Relaxed structures: Ba2SrIn2

In Ba2SrIn2, every In atom was replaced by Zn, Ga or Cd. Each began in the structure of Ba2SrIn2, and the atoms and the lattice relaxed within its symmetry.

Ba2SrIn2 (P-3m1), relaxed in PBEsol (our DFT code):
{"group": "P-3m1", "cell": {"a": 5.664, "c": 7.306}, "sites": [["Ba", "2d", "1/3", "2/3", 0.3417], ["In", "2d", "1/3", "2/3", 0.8618], ["Sr", "1a", 0, 0, 0]]}

Ba2SrIn2 (P-3m1), relaxed in AM05 (VASP):
{"group": "P-3m1", "cell": {"a": 5.689, "c": 7.373}, "sites": [["Ba", "2d", "1/3", "2/3", 0.3409], ["In", "2d", "1/3", "2/3", 0.8634], ["Sr", "1a", 0, 0, 0]]}

Ba2SrIn2 (P-3m1), relaxed in vdW-DF3-opt2 (Quantum ESPRESSO):
{"group": "P-3m1", "cell": {"a": 5.704, "c": 7.356}, "sites": [["Ba", "2d", "1/3", "2/3", 0.3403], ["In", "2d", "1/3", "2/3", 0.8583], ["Sr", "1a", 0, 0, 0]]}

Ba2SrIn2 (P-3m1), relaxed in r2SCAN+D4 (our DFT code):
{"group": "P-3m1", "cell": {"a": 5.738, "c": 7.442}, "sites": [["Ba", "2d", "1/3", "2/3", 0.3402], ["In", "2d", "1/3", "2/3", 0.8605], ["Sr", "1a", 0, 0, 0]]}

Ba2SrIn2 (P-3m1), relaxed in HSE06 (our DFT code):
{"group": "P-3m1", "cell": {"a": 5.778, "c": 7.533}, "sites": [["Ba", "2d", "1/3", "2/3", 0.3375], ["In", "2d", "1/3", "2/3", 0.863], ["Sr", "1a", 0, 0, 0]]}

Ba2SrIn2 (P-3m1), relaxed in HISS+SOC (our DFT code):
{"group": "P-3m1", "cell": {"a": 5.769, "c": 7.525}, "sites": [["Ba", "2d", "1/3", "2/3", 0.3382], ["In", "2d", "1/3", "2/3", 0.8637], ["Sr", "1a", 0, 0, 0]]}

Ba2SrIn2 (P-3m1), relaxed in LDA (SIESTA):
{"group": "P-3m1", "cell": {"a": 5.606, "c": 7.104}, "sites": [["Ba", "2d", "1/3", "2/3", 0.3382], ["In", "2d", "1/3", "2/3", 0.8501], ["Sr", "1a", 0, 0, 0]]}

Ba2SrZn2 (P-3m1), relaxed in PBEsol (our DFT code):
{"group": "P-3m1", "cell": {"a": 5.49, "c": 6.901}, "sites": [["Ba", "2d", "1/3", "2/3", 0.3312], ["Sr", "1a", 0, 0, 0], ["Zn", "2d", "1/3", "2/3", 0.8612]]}

Ba2SrZn2 (P-3m1), relaxed in AM05 (VASP):
{"group": "P-3m1", "cell": {"a": 5.519, "c": 7.001}, "sites": [["Ba", "2d", "1/3", "2/3", 0.3298], ["Sr", "1a", 0, 0, 0], ["Zn", "2d", "1/3", "2/3", 0.8646]]}

Ba2SrZn2 (P-3m1), relaxed in vdW-DF3-opt2 (Quantum ESPRESSO):
{"group": "P-3m1", "cell": {"a": 5.522, "c": 6.938}, "sites": [["Ba", "2d", "1/3", "2/3", 0.3307], ["Sr", "1a", 0, 0, 0], ["Zn", "2d", "1/3", "2/3", 0.8551]]}

Ba2SrZn2 (P-3m1), relaxed in r2SCAN+D4 (our DFT code):
{"group": "P-3m1", "cell": {"a": 5.571, "c": 7.021}, "sites": [["Ba", "2d", "1/3", "2/3", 0.3306], ["Sr", "1a", 0, 0, 0], ["Zn", "2d", "1/3", "2/3", 0.8632]]}

Ba2SrZn2 (P-3m1), relaxed in HSE06 (our DFT code):
{"group": "P-3m1", "cell": {"a": 5.659, "c": 7.237}, "sites": [["Ba", "2d", "1/3", "2/3", 0.3243], ["Sr", "1a", 0, 0, 0], ["Zn", "2d", "1/3", "2/3", 0.8674]]}

Ba2SrZn2 (P-3m1), relaxed in HISS+SOC (our DFT code):
{"group": "P-3m1", "cell": {"a": 5.658, "c": 7.257}, "sites": [["Ba", "2d", "1/3", "2/3", 0.324], ["Sr", "1a", 0, 0, 0], ["Zn", "2d", "1/3", "2/3", 0.8694]]}

Ba2SrZn2 (P-3m1), relaxed in LDA (SIESTA):
{"group": "P-3m1", "cell": {"a": 5.147, "c": 6.683}, "sites": [["Ba", "2d", "1/3", "2/3", 0.3476], ["Sr", "1a", 0, 0, 0], ["Zn", "2d", "1/3", "2/3", 0.8692]]}

Ba2SrGa2 (P-3m1), relaxed in PBEsol (our DFT code):
{"group": "P-3m1", "cell": {"a": 5.456, "c": 7.029}, "sites": [["Ba", "2d", "1/3", "2/3", 0.3335], ["Ga", "2d", "1/3", "2/3", 0.8617], ["Sr", "1a", 0, 0, 0]]}

Ba2SrGa2 (P-3m1), relaxed in AM05 (VASP):
{"group": "P-3m1", "cell": {"a": 5.477, "c": 7.114}, "sites": [["Ba", "2d", "1/3", "2/3", 0.332], ["Ga", "2d", "1/3", "2/3", 0.864], ["Sr", "1a", 0, 0, 0]]}

Ba2SrGa2 (P-3m1), relaxed in vdW-DF3-opt2 (Quantum ESPRESSO):
{"group": "P-3m1", "cell": {"a": 5.49, "c": 7.078}, "sites": [["Ba", "2d", "1/3", "2/3", 0.3325], ["Ga", "2d", "1/3", "2/3", 0.8584], ["Sr", "1a", 0, 0, 0]]}

Ba2SrGa2 (P-3m1), relaxed in r2SCAN+D4 (our DFT code):
{"group": "P-3m1", "cell": {"a": 5.514, "c": 7.181}, "sites": [["Ba", "2d", "1/3", "2/3", 0.3326], ["Ga", "2d", "1/3", "2/3", 0.8603], ["Sr", "1a", 0, 0, 0]]}

Ba2SrGa2 (P-3m1), relaxed in HSE06 (our DFT code):
{"group": "P-3m1", "cell": {"a": 5.553, "c": 7.334}, "sites": [["Ba", "2d", "1/3", "2/3", 0.3291], ["Ga", "2d", "1/3", "2/3", 0.8655], ["Sr", "1a", 0, 0, 0]]}

Ba2SrGa2 (P-3m1), relaxed in HISS+SOC (our DFT code):
{"group": "P-3m1", "cell": {"a": 5.542, "c": 7.333}, "sites": [["Ba", "2d", "1/3", "2/3", 0.3302], ["Ga", "2d", "1/3", "2/3", 0.8667], ["Sr", "1a", 0, 0, 0]]}

Ba2SrGa2 (P-3m1), relaxed in LDA (SIESTA):
{"group": "P-3m1", "cell": {"a": 5.406, "c": 6.832}, "sites": [["Ba", "2d", "1/3", "2/3", 0.3342], ["Ga", "2d", "1/3", "2/3", 0.8499], ["Sr", "1a", 0, 0, 0]]}

Ba2SrCd2 (P-3m1), relaxed in PBEsol (our DFT code):
{"group": "P-3m1", "cell": {"a": 5.685, "c": 7.165}, "sites": [["Ba", "2d", "1/3", "2/3", 0.337], ["Cd", "2d", "1/3", "2/3", 0.8599], ["Sr", "1a", 0, 0, 0]]}

Ba2SrCd2 (P-3m1), relaxed in AM05 (VASP):
{"group": "P-3m1", "cell": {"a": 5.725, "c": 7.241}, "sites": [["Ba", "2d", "1/3", "2/3", 0.3355], ["Cd", "2d", "1/3", "2/3", 0.8613], ["Sr", "1a", 0, 0, 0]]}

Ba2SrCd2 (P-3m1), relaxed in vdW-DF3-opt2 (Quantum ESPRESSO):
{"group": "P-3m1", "cell": {"a": 5.709, "c": 7.195}, "sites": [["Ba", "2d", "1/3", "2/3", 0.337], ["Cd", "2d", "1/3", "2/3", 0.8546], ["Sr", "1a", 0, 0, 0]]}

Ba2SrCd2 (P-3m1), relaxed in r2SCAN+D4 (our DFT code):
{"group": "P-3m1", "cell": {"a": 5.771, "c": 7.28}, "sites": [["Ba", "2d", "1/3", "2/3", 0.3354], ["Cd", "2d", "1/3", "2/3", 0.8607], ["Sr", "1a", 0, 0, 0]]}

Ba2SrCd2 (P-3m1), relaxed in HSE06 (our DFT code):
{"group": "P-3m1", "cell": {"a": 5.854, "c": 7.446}, "sites": [["Ba", "2d", "1/3", "2/3", 0.3304], ["Cd", "2d", "1/3", "2/3", 0.8624], ["Sr", "1a", 0, 0, 0]]}

Ba2SrCd2 (P-3m1), relaxed in HISS+SOC (our DFT code):
{"group": "P-3m1", "cell": {"a": 5.854, "c": 7.457}, "sites": [["Ba", "2d", "1/3", "2/3", 0.3303], ["Cd", "2d", "1/3", "2/3", 0.8641], ["Sr", "1a", 0, 0, 0]]}

Ba2SrCd2 (P-3m1), relaxed in LDA (SIESTA):
{"group": "P-3m1", "cell": {"a": 5.391, "c": 6.861}, "sites": [["Ba", "2d", "1/3", "2/3", 0.3508], ["Cd", "2d", "1/3", "2/3", 0.8707], ["Sr", "1a", 0, 0, 0]]}

Ba2SrCd2 (P-3m1), held on the lattice of Ba2SrIn2, relaxed in r2SCAN (our DFT code):
{"group": "P-3m1", "cell": {"a": 5.761, "c": 7.47}, "sites": [["Ba", "2d", "1/3", "2/3", 0.3317], ["Cd", "2d", "1/3", "2/3", 0.8638], ["Sr", "1a", 0, 0, 0]]}

Ba2SrCd2 (P-3m1), held on the lattice of Ba2SrIn2, relaxed in PBEsol (our DFT code):
{"group": "P-3m1", "cell": {"a": 5.664, "c": 7.306}, "sites": [["Ba", "2d", "1/3", "2/3", 0.3347], ["Cd", "2d", "1/3", "2/3", 0.8623], ["Sr", "1a", 0, 0, 0]]}

Ba2SrCd2 (P-3m1), held on the lattice of Ba2SrIn2, relaxed in AM05 (VASP):
{"group": "P-3m1", "cell": {"a": 5.689, "c": 7.372}, "sites": [["Ba", "2d", "1/3", "2/3", 0.3339], ["Cd", "2d", "1/3", "2/3", 0.8648], ["Sr", "1a", 0, 0, 0]]}

Ba2SrCd2 (P-3m1), held on the lattice of Ba2SrIn2, relaxed in vdW-DF3-opt2 (Quantum ESPRESSO):
{"group": "P-3m1", "cell": {"a": 5.704, "c": 7.355}, "sites": [["Ba", "2d", "1/3", "2/3", 0.3342], ["Cd", "2d", "1/3", "2/3", 0.8557], ["Sr", "1a", 0, 0, 0]]}

Ba2SrCd2 (P-3m1), held on the lattice of Ba2SrIn2, relaxed in r2SCAN+D4 (our DFT code):
{"group": "P-3m1", "cell": {"a": 5.738, "c": 7.442}, "sites": [["Ba", "2d", "1/3", "2/3", 0.3332], ["Cd", "2d", "1/3", "2/3", 0.8638], ["Sr", "1a", 0, 0, 0]]}

Ba2SrCd2 (P-3m1), held on the lattice of Ba2SrIn2, relaxed in HSE06 (our DFT code):
{"group": "P-3m1", "cell": {"a": 5.777, "c": 7.533}, "sites": [["Ba", "2d", "1/3", "2/3", 0.3306], ["Cd", "2d", "1/3", "2/3", 0.8667], ["Sr", "1a", 0, 0, 0]]}

Ba2SrCd2 (P-3m1), held on the lattice of Ba2SrIn2, relaxed in HISS+SOC (our DFT code):
{"group": "P-3m1", "cell": {"a": 5.768, "c": 7.525}, "sites": [["Ba", "2d", "1/3", "2/3", 0.3311], ["Cd", "2d", "1/3", "2/3", 0.8686], ["Sr", "1a", 0, 0, 0]]}

Ba2SrCd2 (P-3m1), held on the lattice of Ba2SrIn2, relaxed in LDA (SIESTA):
{"group": "P-3m1", "cell": {"a": 5.606, "c": 7.104}, "sites": [["Ba", "2d", "1/3", "2/3", 0.3328], ["Cd", "2d", "1/3", "2/3", 0.8593], ["Sr", "1a", 0, 0, 0]]}
